Relaxed structures: YTaO4

Films of YTaO4 with (010) faces were cut to different thicknesses. Each has the bulk's composition, and bare surfaces. The in-plane lattice was held at the bulk's, and all atoms relaxed.

The (010) surface of YTaO4 (P2/c), 5.5 Å film, relaxed in PBE (VASP):
12
Lattice="5.335 0 0 -0.5794 5.1153 0 0 0 17.5626" pbc="T T F"
O 2.698 1.463 6.495
O 4.725 3.652 6.495
Y 1.334 0 7.462
Ta 3.712 2.558 7.584
O 5.074 1.317 8.31
O 2.349 3.799 8.31
O 2.406 1.317 9.253
O -0.318 3.799 9.253
Ta 1.044 2.558 9.978
Y 4.001 0 10.101
O 0.031 1.463 11.068
O 2.058 3.652 11.068

The (010) surface of YTaO4 (P2/c), 11.1 Å film, relaxed in PBE (VASP):
24
Lattice="5.335 0 0 -0.5794 5.1153 0 0 0 23.1019" pbc="T T F"
O 2.735 1.443 6.485
O 4.688 3.673 6.485
Y 1.334 0 7.425
Ta 3.712 2.558 7.601
O 5.14 1.345 8.326
O 2.283 3.77 8.326
O 2.493 1.381 9.187
O -0.405 3.735 9.187
Ta 1.044 2.558 9.848
Y 4.001 0 10.249
O 0.355 1.283 11.04
O 1.733 3.832 11.04
O 3.022 1.283 12.062
O 4.401 3.832 12.062
Y 1.334 0 12.853
Ta 3.712 2.558 13.254
O 5.161 1.381 13.915
O 2.263 3.735 13.915
O 2.473 1.345 14.776
O -0.385 3.77 14.776
Ta 1.044 2.558 15.501
Y 4.001 0 15.677
O 0.068 1.443 16.617
O 2.02 3.673 16.617

The (010) surface of YTaO4 (P2/c), 16.6 Å film, relaxed in PBE (VASP):
36
Lattice="5.335 0 0 -0.5794 5.1153 0 0 0 28.6412" pbc="T T F"
O 2.738 1.441 6.478
O 4.685 3.674 6.478
Y 1.334 0 7.418
Ta 3.712 2.558 7.595
O 5.142 1.347 8.322
O 2.281 3.768 8.322
O 2.492 1.379 9.177
O -0.404 3.736 9.177
Ta 1.044 2.558 9.836
Y 4.001 0 10.248
O 0.365 1.285 11.037
O 1.723 3.831 11.037
O 3.051 1.271 12.046
O 4.372 3.844 12.046
Y 1.334 0 12.826
Ta 3.712 2.558 13.255
O -0.148 1.386 13.934
O 2.236 3.729 13.934
O 2.519 1.386 14.708
O 4.904 3.729 14.708
Ta 1.044 2.558 15.386
Y 4.001 0 15.815
O 0.383 1.271 16.595
O 1.705 3.844 16.595
O 3.032 1.285 17.604
O 4.391 3.831 17.604
Y 1.334 0 18.394
Ta 3.712 2.558 18.805
O 5.16 1.379 19.464
O 2.264 3.736 19.464
O 2.475 1.347 20.32
O -0.386 3.768 20.32
Ta 1.044 2.558 21.046
Y 4.001 0 21.223
O 0.07 1.441 22.163
O 2.018 3.674 22.163
